Relaxed structures: MgCdO2

One point defect at a time was put into MgCdO2: O vacancy; Mg vacancy. The perfect cell has 32 atoms. Its lattice was held, and the atoms relaxed.

MgCdO2 (I-42d), relaxed in HSE06:
{"group": "I-42d", "cell": {"a": 4.845, "c": 9.441}, "sites": [["Cd", "4b", 0, 0, 0.5], ["Mg", "4a", 0, 0, 0], ["O", "8d", 0.2102, 0.25, 0.125]]}

A neutral O vacancy in MgCdO2 (I-42d), 32-atom cell, relaxed in HSE06:
{"group": "C2", "cell": {"a": 9.689, "b": 9.689, "c": 10.611, "beta": 117.17}, "sites": [["Cd", "4c", 0.0519, 0.0772, 0.3948], ["Cd", "4c", 0.0596, 0.3081, 0.8724], ["Cd", "4c", 0.0653, 0.5611, 0.377], ["Cd", "4c", 0.0686, 0.8154, 0.8771], ["Mg", "4c", 0.1861, 0.0625, 0.1284], ["Mg", "4c", 0.187, 0.5603, 0.1226], ["Mg", "4c", 0.1872, 0.811, 0.6238], ["Mg", "4c", 0.209, 0.3196, 0.6382], ["O", "2a", 0, 0.4525, 0], ["O", "2a", 0, 0.9572, 0], ["O", "2b", 0, 0.705, 0.5], ["O", "4c", 0.1386, 0.686, 0.2442], ["O", "4c", 0.1433, 0.1814, 0.259], ["O", "4c", 0.1438, 0.4359, 0.7494], ["O", "4c", 0.1451, 0.9376, 0.7486], ["O", "4c", 0.2473, 0.9174, 0.4977], ["O", "4c", 0.2484, 0.1656, 0.0017]]}

A neutral O vacancy in MgCdO2 (I-42d), 32-atom cell, relaxed in PBEsol:
{"group": "C2", "cell": {"a": 9.666, "b": 9.666, "c": 10.621, "beta": 117.07}, "sites": [["Cd", "4c", 0.052, 0.0781, 0.3961], ["Cd", "4c", 0.0598, 0.3078, 0.8724], ["Cd", "4c", 0.0655, 0.5612, 0.3772], ["Cd", "4c", 0.0679, 0.8154, 0.8764], ["Mg", "4c", 0.1861, 0.0622, 0.1291], ["Mg", "4c", 0.1872, 0.8112, 0.6239], ["Mg", "4c", 0.1873, 0.5601, 0.1224], ["Mg", "4c", 0.2073, 0.3186, 0.6367], ["O", "2a", 0, 0.4518, 0], ["O", "2a", 0, 0.9567, 0], ["O", "2b", 0, 0.7047, 0.5], ["O", "4c", 0.1388, 0.6855, 0.2444], ["O", "4c", 0.1427, 0.1809, 0.2602], ["O", "4c", 0.1428, 0.4357, 0.7489], ["O", "4c", 0.1433, 0.9386, 0.7475], ["O", "4c", 0.2463, 0.9186, 0.4973], ["O", "4c", 0.2487, 0.166, 0.0026]]}

A neutral O vacancy in MgCdO2 (I-42d), 32-atom cell, relaxed in r2SCAN:
{"group": "C2", "cell": {"a": 9.712, "b": 9.712, "c": 10.571, "beta": 117.35}, "sites": [["Cd", "4c", 0.052, 0.0786, 0.3961], ["Cd", "4c", 0.0597, 0.3076, 0.8725], ["Cd", "4c", 0.0655, 0.5612, 0.377], ["Cd", "4c", 0.0683, 0.8156, 0.8769], ["Mg", "4c", 0.1863, 0.0621, 0.1291], ["Mg", "4c", 0.187, 0.8112, 0.6238], ["Mg", "4c", 0.1871, 0.5602, 0.1222], ["Mg", "4c", 0.2082, 0.3189, 0.6373], ["O", "2a", 0, 0.4529, 0], ["O", "2a", 0, 0.958, 0], ["O", "2b", 0, 0.7057, 0.5], ["O", "4c", 0.1394, 0.6858, 0.244], ["O", "4c", 0.1439, 0.4354, 0.7489], ["O", "4c", 0.1442, 0.1811, 0.2598], ["O", "4c", 0.145, 0.9383, 0.7481], ["O", "4c", 0.2462, 0.9175, 0.4972], ["O", "4c", 0.2487, 0.1648, 0.0025]]}

A neutral Mg vacancy in MgCdO2 (I-42d), 32-atom cell, spin-polarized, relaxed in HSE06:
{"group": "I-4", "cell": {"a": 6.851, "c": 18.881}, "sites": [["Cd", "4e", 0, 0, 0.2429], ["Cd", "4f", 0, 0.5, 0.5088], ["Cd", "8g", 0.2434, 0.2442, 0.6281], ["Mg", "2b", 0, 0, 0.5], ["Mg", "2c", 0, 0.5, 0.25], ["Mg", "2d", 0, 0.5, 0.75], ["Mg", "8g", 0.2393, 0.2433, 0.3715], ["O", "8g", 0.017, 0.7183, 0.0728], ["O", "8g", 0.0186, 0.2611, 0.3066], ["O", "8g", 0.0209, 0.7755, 0.564], ["O", "8g", 0.0213, 0.2757, 0.8149]]}

A neutral Mg vacancy in MgCdO2 (I-42d), 32-atom cell, spin-polarized, relaxed in PBEsol:
{"group": "I-4", "cell": {"a": 6.835, "c": 18.916}, "sites": [["Cd", "4e", 0, 0, 0.2462], ["Cd", "4f", 0, 0.5, 0.505], ["Cd", "8g", 0.2485, 0.249, 0.626], ["Mg", "2b", 0, 0, 0.5], ["Mg", "2c", 0, 0.5, 0.25], ["Mg", "2d", 0, 0.5, 0.75], ["Mg", "8g", 0.2443, 0.7553, 0.6269], ["O", "8g", 0.0177, 0.2641, 0.3093], ["O", "8g", 0.0178, 0.7327, 0.07], ["O", "8g", 0.0186, 0.7726, 0.5635], ["O", "8g", 0.0202, 0.2728, 0.8135]]}

A neutral Mg vacancy in MgCdO2 (I-42d), 32-atom cell, spin-polarized, relaxed in r2SCAN:
{"group": "I-4", "cell": {"a": 6.867, "c": 18.779}, "sites": [["Cd", "4e", 0, 0, 0.2449], ["Cd", "4f", 0, 0.5, 0.5074], ["Cd", "8g", 0.2465, 0.2475, 0.6269], ["Mg", "2b", 0, 0, 0.5], ["Mg", "2c", 0, 0.5, 0.25], ["Mg", "2d", 0, 0.5, 0.75], ["Mg", "8g", 0.242, 0.244, 0.3724], ["O", "8g", 0.0185, 0.7285, 0.0706], ["O", "8g", 0.0187, 0.264, 0.3083], ["O", "8g", 0.0205, 0.7752, 0.5638], ["O", "8g", 0.0221, 0.275, 0.8142]]}
